Relaxed structures: CrN

Biaxial strain was applied to CrN in the (110) plane. Positive strain is tensile. The atoms and the rest of the lattice relaxed, so that the only stress is the imposed one.

CrN (I4/mmm), spin-polarized, relaxed in r2SCAN (VASP):
{"group": "I4/mmm", "cell": {"a": 2.947, "c": 4.144}, "sites": [["Cr", "2a", 0, 0, 0], ["N", "2b", 0, 0, 0.5]]}

CrN (I4/mmm), -2% biaxial strain in the (110) plane, spin-polarized, relaxed in r2SCAN (VASP):
{"group": "Fmmm", "cell": {"a": 4.061, "b": 4.085, "c": 4.192}, "sites": [["Cr", "4a", 0, 0, 0], ["N", "4b", 0, 0, 0.5]]}

CrN (I4/mmm), -2% biaxial strain in the (110) plane, spin-polarized, relaxed in PBEsol (GPAW):
{"group": "Fmmm", "cell": {"a": 3.982, "b": 4.002, "c": 4.114}, "sites": [["Cr", "4a", 0, 0, 0], ["N", "4b", 0, 0, 0.5]]}

CrN (I4/mmm), -1% biaxial strain in the (110) plane, spin-polarized, relaxed in r2SCAN (VASP):
{"group": "Fmmm", "cell": {"a": 4.102, "b": 4.126, "c": 4.18}, "sites": [["Cr", "4a", 0, 0, 0], ["N", "4b", 0, 0, 0.5]]}

CrN (I4/mmm), -1% biaxial strain in the (110) plane, spin-polarized, relaxed in PBEsol (GPAW):
{"group": "Fmmm", "cell": {"a": 4.023, "b": 4.042, "c": 4.098}, "sites": [["Cr", "4a", 0, 0, 0], ["N", "4b", 0, 0, 0.5]]}

CrN (I4/mmm), +1% biaxial strain in the (110) plane, spin-polarized, relaxed in r2SCAN (VASP):
{"group": "Fmmm", "cell": {"a": 4.156, "b": 4.185, "c": 4.21}, "sites": [["Cr", "4a", 0, 0, 0], ["N", "4b", 0, 0, 0.5]]}

CrN (I4/mmm), +1% biaxial strain in the (110) plane, spin-polarized, relaxed in PBEsol (GPAW):
{"group": "Fmmm", "cell": {"a": 4.068, "b": 4.104, "c": 4.124}, "sites": [["Cr", "4a", 0, 0, 0], ["N", "4b", 0, 0, 0.5]]}

CrN (I4/mmm), +2% biaxial strain in the (110) plane, spin-polarized, relaxed in r2SCAN (VASP):
{"group": "Fmmm", "cell": {"a": 4.144, "b": 4.226, "c": 4.251}, "sites": [["Cr", "4a", 0, 0, 0], ["N", "4b", 0, 0, 0.5]]}

CrN (I4/mmm), +2% biaxial strain in the (110) plane, spin-polarized, relaxed in PBEsol (GPAW):
{"group": "Fmmm", "cell": {"a": 4.053, "b": 4.145, "c": 4.165}, "sites": [["Cr", "4a", 0, 0, 0], ["N", "4b", 0, 0, 0.5]]}

CrN (I4/mmm), +2% biaxial strain in the (110) plane, other dimensions held, spin-polarized, relaxed in r2SCAN (VASP):
{"group": "Fmmm", "cell": {"a": 4.168, "b": 4.226, "c": 4.251}, "sites": [["Cr", "4a", 0, 0, 0], ["N", "4b", 0, 0, 0.5]]}

CrN (I4/mmm), +2% biaxial strain in the (110) plane, other dimensions held, spin-polarized, relaxed in PBEsol (GPAW):
{"group": "Fmmm", "cell": {"a": 4.083, "b": 4.145, "c": 4.165}, "sites": [["Cr", "4a", 0, 0, 0], ["N", "4b", 0, 0, 0.5]]}
